Relaxed structures: Rb2TeBr4I2

In Rb2TeBr4I2, every Te atom was replaced by S or Se. Each began in the structure of Rb2TeBr4I2, and the atoms and the lattice relaxed within its symmetry.

Rb2TeBr4I2 (C2/m), relaxed in BEEF-vdW (VASP):
{"group": "C2/m", "cell": {"a": 14.145, "b": 8.058, "c": 8.191, "beta": 124.71}, "sites": [["Br", "8j", 0.0317, 0.2413, 0.7957], ["I", "4i", 0.2469, 0.5, 0.6861], ["Rb", "4i", 0.2495, 0, 0.7776], ["Te", "2a", 0, 0, 0]]}

Rb2TeBr4I2 (C2/m), relaxed in optB88-vdW (CP2K):
{"group": "C2/m", "cell": {"a": 13.784, "b": 7.738, "c": 7.9, "beta": 124.67}, "sites": [["Br", "8j", 0.0306, 0.2519, 0.2779], ["I", "4i", 0.2377, 0.5, 0.7997], ["Rb", "4i", 0.246, 0, 0.7179], ["Te", "2a", 0, 0, 0]]}

Rb2SBr4I2 (C2/m), relaxed in PBEsol (our DFT code):
{"group": "C2/m", "cell": {"a": 12.649, "b": 7.629, "c": 7.698, "beta": 126.61}, "sites": [["Br", "8j", 0.013, 0.2311, 0.7842], ["I", "4i", 0.2345, 0.5, 0.7137], ["Rb", "4i", 0.2493, 0.5, 0.2442], ["S", "2a", 0, 0, 0]]}

Rb2SBr4I2 (C2/m), relaxed in BEEF-vdW (VASP):
{"group": "C2/m", "cell": {"a": 13.486, "b": 7.927, "c": 7.93, "beta": 125.88}, "sites": [["Br", "8j", 0.0041, 0.2279, 0.7763], ["I", "4i", 0.246, 0.5, 0.7381], ["Rb", "4i", 0.25, 0.5, 0.2465], ["S", "2a", 0, 0, 0]]}

Rb2SBr4I2 (C2/m), relaxed in optB88-vdW (CP2K):
{"group": "C2/m", "cell": {"a": 13.042, "b": 7.644, "c": 7.694, "beta": 125.57}, "sites": [["Br", "8j", 0.0133, 0.2369, 0.7782], ["I", "4i", 0.2373, 0.5, 0.7123], ["Rb", "4i", 0.2497, 0.5, 0.2398], ["S", "2a", 0, 0, 0]]}

Rb2SeBr4I2 (C2/m), relaxed in PBEsol (our DFT code):
{"group": "C2/m", "cell": {"a": 12.973, "b": 7.638, "c": 7.759, "beta": 125.63}, "sites": [["Br", "8j", 0.02, 0.2386, 0.7858], ["I", "4i", 0.2372, 0.5, 0.7022], ["Rb", "4i", 0.2486, 0.5, 0.235], ["Se", "2a", 0, 0, 0]]}

Rb2SeBr4I2 (C2/m), relaxed in BEEF-vdW (VASP):
{"group": "C2/m", "cell": {"a": 13.727, "b": 7.968, "c": 8.033, "beta": 125.23}, "sites": [["Br", "8j", 0.0182, 0.2338, 0.7869], ["I", "4i", 0.2466, 0.5, 0.7118], ["Rb", "4i", 0.2495, 0.5, 0.2337], ["Se", "2a", 0, 0, 0]]}

Rb2SeBr4I2 (C2/m), relaxed in r2SCAN+D4+SOC (our DFT code):
{"group": "C2/m", "cell": {"a": 13.243, "b": 7.684, "c": 7.753, "beta": 125.25}, "sites": [["Br", "8j", 0.0176, 0.2385, 0.7817], ["I", "4i", 0.2407, 0.5, 0.7069], ["Rb", "4i", 0.2494, 0.5, 0.2327], ["Se", "2a", 0, 0, 0]]}

Rb2SeBr4I2 (C2/m), relaxed in optB88-vdW (CP2K):
{"group": "C2/m", "cell": {"a": 13.341, "b": 7.66, "c": 7.76, "beta": 125.15}, "sites": [["Br", "8j", 0.02, 0.2433, 0.7801], ["I", "4i", 0.2388, 0.5, 0.6991], ["Rb", "4i", 0.249, 0, 0.7662], ["Se", "2a", 0, 0, 0]]}
